Relaxed structures: In3PSb2

In In3PSb2, every Sb atom was replaced by As or Bi. Each began in the structure of In3PSb2, and the atoms and the lattice relaxed within its symmetry.

In3PSb2 (P3m1), relaxed in PBE (SIESTA):
{"group": "P3m1", "cell": {"a": 4.556, "c": 11.175}, "sites": [["In", "1a", 0, 0, 0.3514], ["In", "1b", "1/3", "2/3", 0.0009], ["In", "1c", "2/3", "1/3", 0.6489], ["P", "1a", 0, 0, 0.5842], ["Sb", "1b", "1/3", "2/3", 0.2573], ["Sb", "1c", "2/3", "1/3", 0.9072]]}

In3PBi2 (P3m1), relaxed in PBE (SIESTA):
{"group": "P3m1", "cell": {"a": 4.645, "c": 11.485}, "sites": [["Bi", "1b", "1/3", "2/3", 0.2585], ["Bi", "1c", "2/3", "1/3", 0.903], ["In", "1a", 0, 0, 0.3587], ["In", "1b", "1/3", "2/3", 0.0014], ["In", "1c", "2/3", "1/3", 0.643], ["P", "1a", 0, 0, 0.5854]]}
